Relaxed structures: Ta3WRu2

One point defect at a time was put into Ta3WRu2: Ru vacancy; Ta vacancy (8-fold site); Ru-on-Ta antisite (14-fold site). The perfect cell has 24 atoms. Its lattice was held, and the atoms relaxed.

Ta3WRu2 (P4/mmm), relaxed in r2SCAN:
{"group": "P4/mmm", "cell": {"a": 3.189, "c": 9.498}, "sites": [["Ru", "2h", 0.5, 0.5, 0.1603], ["Ta", "1a", 0, 0, 0], ["Ta", "2g", 0, 0, 0.3354], ["W", "1d", 0.5, 0.5, 0.5]]}

Ta3WRu2 (P4/mmm), relaxed in r2SCAN+D3(BJ):
{"group": "P4/mmm", "cell": {"a": 3.176, "c": 9.46}, "sites": [["Ru", "2h", 0.5, 0.5, 0.1604], ["Ta", "1a", 0, 0, 0], ["Ta", "2g", 0, 0, 0.3352], ["W", "1d", 0.5, 0.5, 0.5]]}

A neutral Ru vacancy in Ta3WRu2 (P4/mmm), 24-atom cell, relaxed in r2SCAN:
{"group": "I4mm", "cell": {"a": 6.378, "c": 18.995}, "sites": [["Ru", "2a", 0, 0, 0.1703], ["Ru", "2a", 0, 0, 0.6722], ["Ru", "2a", 0, 0, 0.8305], ["Ru", "4b", 0, 0.5, 0.1688], ["Ru", "4b", 0, 0.5, 0.3305], ["Ta", "8c", 0.245, 0.245, 0.2517], ["Ta", "8c", 0.2451, 0.2451, 0.4158], ["Ta", "8c", 0.2491, 0.2491, 0.0824], ["W", "2a", 0, 0, 0.501], ["W", "2a", 0, 0, 0.9985], ["W", "4b", 0, 0.5, 0.4994]]}

A neutral Ru vacancy in Ta3WRu2 (P4/mmm), 24-atom cell, relaxed in PBEsol:
{"group": "I4mm", "cell": {"a": 6.35, "c": 18.858}, "sites": [["Ru", "2a", 0, 0, 0.1698], ["Ru", "2a", 0, 0, 0.6724], ["Ru", "2a", 0, 0, 0.8306], ["Ru", "4b", 0, 0.5, 0.1687], ["Ru", "4b", 0, 0.5, 0.3307], ["Ta", "8c", 0.2448, 0.2448, 0.2516], ["Ta", "8c", 0.2453, 0.2453, 0.4156], ["Ta", "8c", 0.2492, 0.2492, 0.0827], ["W", "2a", 0, 0, 0.501], ["W", "2a", 0, 0, 0.9984], ["W", "4b", 0, 0.5, 0.4994]]}

A neutral Ta vacancy (8-fold site) in Ta3WRu2 (P4/mmm), 24-atom cell, relaxed in r2SCAN:
{"group": "I4/mmm", "cell": {"a": 6.378, "c": 18.995}, "sites": [["Ru", "16m", 0.2485, 0.2485, 0.4196], ["Ta", "2b", 0, 0, 0.5], ["Ta", "4c", 0, 0.5, 0], ["Ta", "4e", 0, 0, 0.1619], ["Ta", "4e", 0, 0, 0.3345], ["Ta", "8g", 0, 0.5, 0.166], ["W", "8f", 0.25, 0.25, 0.25]]}

A neutral Ta vacancy (8-fold site) in Ta3WRu2 (P4/mmm), 24-atom cell, relaxed in PBEsol:
{"group": "I4/mmm", "cell": {"a": 6.35, "c": 18.858}, "sites": [["Ru", "16m", 0.2498, 0.2498, 0.4197], ["Ta", "2b", 0, 0, 0.5], ["Ta", "4c", 0, 0.5, 0], ["Ta", "4e", 0, 0, 0.1619], ["Ta", "4e", 0, 0, 0.3346], ["Ta", "8g", 0, 0.5, 0.1659], ["W", "8f", 0.25, 0.25, 0.25]]}

A neutral Ru-on-Ta antisite (14-fold site) in Ta3WRu2 (P4/mmm), 24-atom cell, relaxed in r2SCAN:
{"group": "I4mm", "cell": {"a": 6.378, "c": 18.995}, "sites": [["Ru", "2a", 0, 0, 0.1707], ["Ru", "8c", 0.2395, 0.2395, 0.5785], ["Ru", "8c", 0.2477, 0.2477, 0.9191], ["Ta", "2a", 0, 0, 0.0131], ["Ta", "2a", 0, 0, 0.3296], ["Ta", "2a", 0, 0, 0.4965], ["Ta", "2a", 0, 0, 0.6699], ["Ta", "2a", 0, 0, 0.837], ["Ta", "4b", 0, 0.5, 0.0005], ["Ta", "4b", 0, 0.5, 0.1663], ["Ta", "4b", 0, 0.5, 0.3313], ["W", "8c", 0.2497, 0.2497, 0.749]]}

A neutral Ru-on-Ta antisite (14-fold site) in Ta3WRu2 (P4/mmm), 24-atom cell, relaxed in PBEsol:
{"group": "I4mm", "cell": {"a": 6.35, "c": 18.858}, "sites": [["Ru", "2a", 0, 0, 0.1702], ["Ru", "8c", 0.2392, 0.2392, 0.5789], ["Ru", "8c", 0.2472, 0.2472, 0.9191], ["Ta", "2a", 0, 0, 0.0133], ["Ta", "2a", 0, 0, 0.3297], ["Ta", "2a", 0, 0, 0.4955], ["Ta", "2a", 0, 0, 0.6695], ["Ta", "2a", 0, 0, 0.8372], ["Ta", "4b", 0, 0.5, 0.0006], ["Ta", "4b", 0, 0.5, 0.166], ["Ta", "4b", 0, 0.5, 0.3318], ["W", "8c", 0.2495, 0.2495, 0.749]]}

A neutral Ru-on-Ta antisite (14-fold site) in Ta3WRu2 (P4/mmm), 24-atom cell, relaxed in r2SCAN+D3(BJ):
{"group": "I4mm", "cell": {"a": 6.353, "c": 18.921}, "sites": [["Ru", "2a", 0, 0, 0.1704], ["Ru", "8c", 0.2396, 0.2396, 0.5786], ["Ru", "8c", 0.2478, 0.2478, 0.9191], ["Ta", "2a", 0, 0, 0.0129], ["Ta", "2a", 0, 0, 0.3296], ["Ta", "2a", 0, 0, 0.4963], ["Ta", "2a", 0, 0, 0.6699], ["Ta", "2a", 0, 0, 0.8371], ["Ta", "4b", 0, 0.5, 0.0006], ["Ta", "4b", 0, 0.5, 0.1663], ["Ta", "4b", 0, 0.5, 0.3314], ["W", "8c", 0.2496, 0.2496, 0.7491]]}
